Tetragonal TaRu2In from first principles

The starting structure is a calculated one from the Open Quantum Materials Database.

How was it computed?
The geometry is from r2SCAN (our DFT code, 500 eV cutoff) under symmetry constraints. Values from PBEsol (our DFT code) and the machine-learned potential PET-MAD-S 1.6 follow a separate relaxation.

Computing times, on virtual CPUs of a shared AMD EPYC server
Method | k-points | One run
r2SCAN (our DFT code) | 10×10×5 | 30 s on 1 CPU
r2SCAN (VASP) | 10×10×5 | not given
PBEsol (our DFT code) | 10×10×5 | 20 s on 1 CPU
r2SCAN+rVV10 (our DFT code) | 10×10×5 | 47 s on 1 CPU
HSE06 (our DFT code) | 5×5×3 | 22 s on 1 CPU
HSEsol (VASP) | 5×5×3 | not given
HSE06 (VASP) | 5×5×3 | not given
PET-MAD-S 1.6 | n/a | under 1 s on 1 CPU
PBEsol+DMFT (w2dynamics) | 12×12×6 | not given
One run is the wall time to compute the 4-atom cell from scratch, at fixed geometry with those k-points, plus any analysis of its bands, orbitals and charges, which differs between methods. DMFT's k-points and times are for primitive cells, which can have fewer atoms, and one run covers its bands and all the iterations of its loop.

Where are the atoms?
The crystal is tetragonal (P4/mmm). Its primitive cell in POSCAR format:
TaRu2In
1.0
3.1822 0 0
0 3.1822 0
0 0 6.3537
Ru In Ta
2 1 1
Direct
0 0 0.2333
0 0 0.7667
0.5 0.5 0.5
0.5 0.5 0

What is known of its stability?
At 0 K, PBEsol finds no imaginary vibration at the zone centre.

What does the calculation predict?
Property | r2SCAN | PBEsol | PET-MAD-S 1.6
Formation energy (eV/atom) | −0.414 | −0.316 | −0.423
Volume per atom (Å³) | 16.08 | 15.84 | 16.29
Bulk modulus (GPa) | n/a | 223 | 186
Shear modulus (GPa) | n/a | 93 | 96
Debye temperature from elasticity (K) | n/a | 355 | 361
Highest TO phonon at Γ (cm⁻¹) | n/a | 226 | 247

It has no band gap in r2SCAN. Dynamical mean-field theory (PBEsol+DMFT in w2dynamics; U = 4.7 eV and J = 0.62 eV on Ru d) describes the paramagnet at 600 K. Such results depend on U and J. The paramagnet is a Fermi liquid. It has a mass enhancement of 1.2 and no large unscreened d moment.